Relaxed structures: CaMg2Sb2

Biaxial strain was applied to CaMg2Sb2 in the (0001) plane. Positive strain is tensile. The atoms and the rest of the lattice relaxed, so that the only stress is the imposed one.

CaMg2Sb2 (P-3m1), relaxed in PBEsol+D3(BJ) (GPAW):
{"group": "P-3m1", "cell": {"a": 4.573, "c": 7.314}, "sites": [["Ca", "1a", 0, 0, 0], ["Mg", "2d", "1/3", "2/3", 0.6319], ["Sb", "2d", "1/3", "2/3", 0.2396]]}

CaMg2Sb2 (P-3m1), -0.5% biaxial strain in the (0001) plane, relaxed in PBEsol (VASP):
{"group": "P-3m1", "cell": {"a": 4.62, "c": 7.489}, "sites": [["Ca", "1a", 0, 0, 0], ["Mg", "2d", "1/3", "2/3", 0.6308], ["Sb", "2d", "1/3", "2/3", 0.2416]]}

CaMg2Sb2 (P-3m1), -0.5% biaxial strain in the (0001) plane, relaxed in LDA (CP2K):
{"group": "P-3m1", "cell": {"a": 4.581, "c": 7.424}, "sites": [["Ca", "1a", 0, 0, 0], ["Mg", "2d", "1/3", "2/3", 0.6304], ["Sb", "2d", "1/3", "2/3", 0.2391]]}

CaMg2Sb2 (P-3m1), -1% biaxial strain in the (0001) plane, relaxed in PBEsol (VASP):
{"group": "P-3m1", "cell": {"a": 4.596, "c": 7.513}, "sites": [["Ca", "1a", 0, 0, 0], ["Mg", "2d", "1/3", "2/3", 0.6298], ["Sb", "2d", "1/3", "2/3", 0.2417]]}

CaMg2Sb2 (P-3m1), -1% biaxial strain in the (0001) plane, relaxed in LDA (CP2K):
{"group": "P-3m1", "cell": {"a": 4.558, "c": 7.447}, "sites": [["Ca", "1a", 0, 0, 0], ["Mg", "2d", "1/3", "2/3", 0.6299], ["Sb", "2d", "1/3", "2/3", 0.2392]]}

CaMg2Sb2 (P-3m1), -1.5% biaxial strain in the (0001) plane, relaxed in PBEsol (VASP):
{"group": "P-3m1", "cell": {"a": 4.573, "c": 7.538}, "sites": [["Ca", "1a", 0, 0, 0], ["Mg", "2d", "1/3", "2/3", 0.6289], ["Sb", "2d", "1/3", "2/3", 0.2418]]}

CaMg2Sb2 (P-3m1), -1.5% biaxial strain in the (0001) plane, relaxed in PBEsol+D3(BJ) (GPAW):
{"group": "P-3m1", "cell": {"a": 4.504, "c": 7.391}, "sites": [["Ca", "1a", 0, 0, 0], ["Mg", "2d", "1/3", "2/3", 0.6289], ["Sb", "2d", "1/3", "2/3", 0.24]]}

CaMg2Sb2 (P-3m1), -1.5% biaxial strain in the (0001) plane, relaxed in LDA (CP2K):
{"group": "P-3m1", "cell": {"a": 4.535, "c": 7.465}, "sites": [["Ca", "1a", 0, 0, 0], ["Mg", "2d", "1/3", "2/3", 0.6304], ["Sb", "2d", "1/3", "2/3", 0.2393]]}

CaMg2Sb2 (P-3m1), -1.5% biaxial strain in the (0001) plane, other dimensions held, relaxed in PBEsol (VASP):
{"group": "P-3m1", "cell": {"a": 4.573, "c": 7.464}, "sites": [["Ca", "1a", 0, 0, 0], ["Mg", "2d", "1/3", "2/3", 0.6298], ["Sb", "2d", "1/3", "2/3", 0.2408]]}

CaMg2Sb2 (P-3m1), -1.5% biaxial strain in the (0001) plane, other dimensions held, relaxed in LDA (CP2K):
{"group": "P-3m1", "cell": {"a": 4.535, "c": 7.403}, "sites": [["Ca", "1a", 0, 0, 0], ["Mg", "2d", "1/3", "2/3", 0.63], ["Sb", "2d", "1/3", "2/3", 0.2385]]}
